Relaxed structures: LiCoO2

A uniaxial stress strained LiCoO2 along [0001]. Positive strain is tensile. The atoms and the rest of the lattice relaxed, so that the only stress is the imposed one.

LiCoO2 (R-3m), +0.5% uniaxial strain along [0001], relaxed in PBE (VASP):
{"group": "R-3m", "cell": {"a": 2.846, "c": 14.076}, "sites": [["Co", "3b", 0, 0, 0.5], ["Li", "3a", 0, 0, 0], ["O", "6c", 0, 0, 0.2391]]}

LiCoO2 (R-3m), +1% uniaxial strain along [0001], relaxed in PBE (VASP):
{"group": "R-3m", "cell": {"a": 2.844, "c": 14.146}, "sites": [["Co", "3b", 0, 0, 0.5], ["Li", "3a", 0, 0, 0], ["O", "6c", 0, 0, 0.2389]]}

LiCoO2 (R-3m), +1.5% uniaxial strain along [0001], relaxed in PBE (VASP):
{"group": "R-3m", "cell": {"a": 2.842, "c": 14.216}, "sites": [["Co", "3b", 0, 0, 0.5], ["Li", "3a", 0, 0, 0], ["O", "6c", 0, 0, 0.2387]]}

LiCoO2 (R-3m), +1.5% uniaxial strain along [0001], other dimensions held, relaxed in PBE (VASP):
{"group": "R-3m", "cell": {"a": 2.848, "c": 14.216}, "sites": [["Co", "3b", 0, 0, 0.5], ["Li", "3a", 0, 0, 0], ["O", "6c", 0, 0, 0.2386]]}
